Tetragonal AuTlO2 from first principles

This crystal was built from AuInO2 (P4mm; itself made from SnO by substitution) by replacing In by Tl.

Structure relaxed by rev-vdW-DF2 in the program VASP.

Computing times, on virtual CPUs of a shared server
Method | k-points | One run
rev-vdW-DF2 (VASP) | 10×10×11 | 77 s on 1 CPU
r2SCAN (VASP) | 10×10×11 | 5.4 min on 1 CPU
One run is the wall time to compute the 4-atom cell from scratch, at fixed geometry with those k-points, plus any analysis of its bands, orbitals and charges, which differs between methods.

The density of states is a broadened average over interpolated bands, and can be 20% or more from the value at the Fermi level itself. The Fermi velocity is from interpolated bands, which at times puts it 10 to 20% too low.

The crystal is tetragonal, P4mm (No. 99), with a = 4.217 Å, c = 3.478 Å. Its sites are O 2c (0, 1/2, 0.089); Tl 1b (1/2, 1/2, 0.662); Au 1a (0, 0, 0.160).

Property | rev-vdW-DF2
Formation energy (eV/atom) | −0.253
Volume per atom (Å³) | 15.46
Density of states at E_F (states/eV per atom) | 0.73
Mean Fermi velocity (10⁵ m/s) | 3.6

It has no band gap in rev-vdW-DF2, and the states at the Fermi level are mainly O p and Tl s. Local-orbital LDA in the program SIESTA disagrees on the volume per atom, giving 14.35 Å³.